Relaxed structures: Sn3GeO4

In Sn3GeO4, every Sn atom was replaced by Cu, Zn or Pb. Each began in the structure of Sn3GeO4, and the atoms and the lattice relaxed within its symmetry.

Sn3GeO4 (Cm), unstable to distortion according to a learned potential, relaxed in rVV10:
{"group": "Cm", "cell": {"a": 5.167, "b": 4.658, "c": 11.895, "beta": 91.54}, "sites": [["Ge", "2a", 0.4617, 0, 0.2248], ["O", "2a", 0.0118, 0.5, 0.0602], ["O", "2a", 0.0897, 0, 0.187], ["O", "2a", 0.441, 0.5, 0.6759], ["O", "2a", 0.4824, 0, 0.5453], ["Sn", "2a", 0.0303, 0.5, 0.7271], ["Sn", "2a", 0.0877, 0, 0.0052], ["Sn", "2a", 0.3954, 0.5, 0.4916]]}

Cu3GeO4 (Cm), spin-polarized, relaxed in rVV10:
{"group": "Cm", "cell": {"a": 5.335, "b": 3.854, "c": 9.373, "beta": 104.99}, "sites": [["Cu", "2a", 0.1696, 0.5, 0.498], ["Cu", "2a", 0.1928, 0, 0.7146], ["Cu", "2a", 0.41, 0.5, 0.9755], ["Ge", "2a", 0.1023, 0.5, 0.228], ["O", "2a", 0.2777, 0, 0.5215], ["O", "2a", 0.3507, 0.5, 0.7649], ["O", "2a", 0.4558, 0.5, 0.1957], ["O", "2a", 0.4581, 0, 0.0186]]}

Pb3GeO4 (Cm), unstable to distortion according to a learned potential, relaxed in rVV10:
{"group": "Cm", "cell": {"a": 5.155, "b": 4.984, "c": 11.487, "beta": 91.01}, "sites": [["Ge", "2a", 0.0076, 0.5, 0.2254], ["O", "2a", 0.086, 0.5, 0.0596], ["O", "2a", 0.1438, 0, 0.1959], ["O", "2a", 0.4073, 0, 0.534], ["O", "2a", 0.411, 0.5, 0.686], ["Pb", "2a", 0.03, 0, 0.0034], ["Pb", "2a", 0.4512, 0.5, 0.4843], ["Pb", "2a", 0.463, 0, 0.7283]]}

Cu3GeO4 (Cm), held on the lattice of Sn3GeO4, spin-polarized, relaxed in rVV10:
{"group": "Cm", "cell": {"a": 5.168, "b": 4.658, "c": 11.896, "beta": 91.53}, "sites": [["Cu", "2a", 0.3486, 0.5, 0.6528], ["Cu", "2a", 0.4655, 0, 0.7827], ["Cu", "2a", 0.4915, 0.5, 0.9335], ["Ge", "2a", 0.4708, 0, 0.1067], ["O", "2a", 0.0535, 0.5, 0.9452], ["O", "2a", 0.082, 0, 0.7804], ["O", "2a", 0.0983, 0, 0.0889], ["O", "2a", 0.4898, 0, 0.6266]]}
